Relaxed structures: Li2SrGeS4

In strained Li2SrGeS4, one Ge atom in 4 was replaced by Al or Ga. All runs used one cell of 32 atoms, in which the atoms and the lattice normal to the strained plane relaxed.

Al substituting for Ge in Li2SrGeS4 (I-42m), under +0.8% of biaxial strain in the (001) plane, 1 in 4, relaxed in LDA (GPAW):
{"group": "I-4m2", "cell": {"a": 9.199, "c": 14.949}, "sites": [["Al", "2a", 0, 0, 0], ["Ge", "2b", 0, 0, 0.5], ["Ge", "2c", 0, 0.5, 0.25], ["Ge", "2d", 0, 0.5, 0.75], ["Li", "16j", 0.2474, 0.2503, 0.124], ["S", "8i", 0, 0.1981, 0.5841], ["S", "8i", 0, 0.2007, 0.0839], ["S", "8i", 0, 0.2996, 0.3323], ["S", "8i", 0, 0.3027, 0.8347], ["Sr", "4e", 0, 0, 0.2462], ["Sr", "4f", 0, 0.5, 0.003]]}

Ga substituting for Ge in Li2SrGeS4 (I-42m), under +0.8% of biaxial strain in the (001) plane, 1 in 4, relaxed in LDA (GPAW):
{"group": "I-4m2", "cell": {"a": 9.199, "c": 14.954}, "sites": [["Ga", "2a", 0, 0, 0], ["Ge", "2b", 0, 0, 0.5], ["Ge", "2c", 0, 0.5, 0.25], ["Ge", "2d", 0, 0.5, 0.75], ["Li", "16j", 0.2479, 0.2504, 0.1242], ["S", "8i", 0, 0.1979, 0.5843], ["S", "8i", 0, 0.2036, 0.0852], ["S", "8i", 0, 0.2996, 0.3322], ["S", "8i", 0, 0.3027, 0.8346], ["Sr", "4e", 0, 0, 0.2459], ["Sr", "4f", 0, 0.5, 0.0025]]}
